Mn2FeCo (P4/mmm)

Mn2FeCo was derived from Mn2FeNi (P4/mmm; itself made from NiMn by substitution) by replacing Ni by Co.

Method
Structure relaxed by PBEsol in the program Quantum ESPRESSO. Also run on that structure: TPSS (VASP). Relaxed separately: the machine-learned potential SevenNet-l3i5.

Computing times, on virtual CPUs of a shared server
Method | k-points | One run
PBEsol (Quantum ESPRESSO) | 14×14×7 | 1.7 min on 8 CPUs
TPSS (VASP) | 14×14×7 | not given
SevenNet-l3i5 | n/a | under 1 s on 1 CPU
One run is the wall time to compute the 4-atom cell from scratch, at fixed geometry with those k-points, plus any analysis of its bands, orbitals and charges, which differs between methods.

The density of states is a broadened average over interpolated bands, and can be 20% or more from the value at the Fermi level itself. The formation energy's elemental references include antiferromagnetic fcc Mn. The Fermi velocity is from interpolated bands, which at times puts it 10 to 20% too low. Bulk Mn2FeCo was computed with parallel spins. At its relaxed geometry under PBEsol, the lower of two antiparallel starts ends about 80 meV per magnetic atom higher, and no other order was tried.

Structure
data_Mn2FeCo
_symmetry_space_group_name_H-M 'P4/mmm'
_symmetry_Int_Tables_number 123
_cell_length_a 2.784
_cell_length_b 2.784
_cell_length_c 5.587
_cell_angle_alpha 90
_cell_angle_beta 90
_cell_angle_gamma 90
loop_
_atom_site_label
_atom_site_fract_x
_atom_site_fract_y
_atom_site_fract_z
Mn1 0 0 0.2536
Fe1 0.5 0.5 0.5
Co1 0.5 0.5 0

Properties
Property | PBEsol | SevenNet-l3i5 | TPSS
Formation energy (eV/atom) | 0.075 | 0.047 | n/a
Spin moment per atom (μB) | 1.74 | n/a | 1.76
Volume per atom (Å³) | 10.83 | 10.51 | n/a
Density of states at E_F (states/eV per atom) | 0.97 | n/a | 0.70
Mean Fermi velocity (10⁵ m/s) | 2.2 | n/a | 2.9

It has no band gap in PBEsol, and the states at the Fermi level are mainly Mn d and Fe d. In VASP, PBEsol gives a density of states at E_F of 0.89 states/eV per atom. The force field MEAM disagrees on the volume per atom, giving 11.67 Å³.

Stability
At 0 K, SevenNet-l3i5 finds it unstable against strain. In PBEsol it is unstable against its elements.